Relaxed structures: NbVSi2

In NbVSi2, every Nb atom was replaced by Co, Zr or Hf. Each began in the structure of NbVSi2, and the atoms and the lattice relaxed within its symmetry.

ZrVSi2 (Pmmm), held on the lattice of NbVSi2, relaxed in PBE:
{"group": "Pmmm", "cell": {"a": 3.419, "b": 3.797, "c": 4.474}, "sites": [["Si", "1f", 0.5, 0.5, 0], ["Si", "1g", 0, 0.5, 0.5], ["V", "1d", 0.5, 0, 0.5], ["Zr", "1a", 0, 0, 0]]}
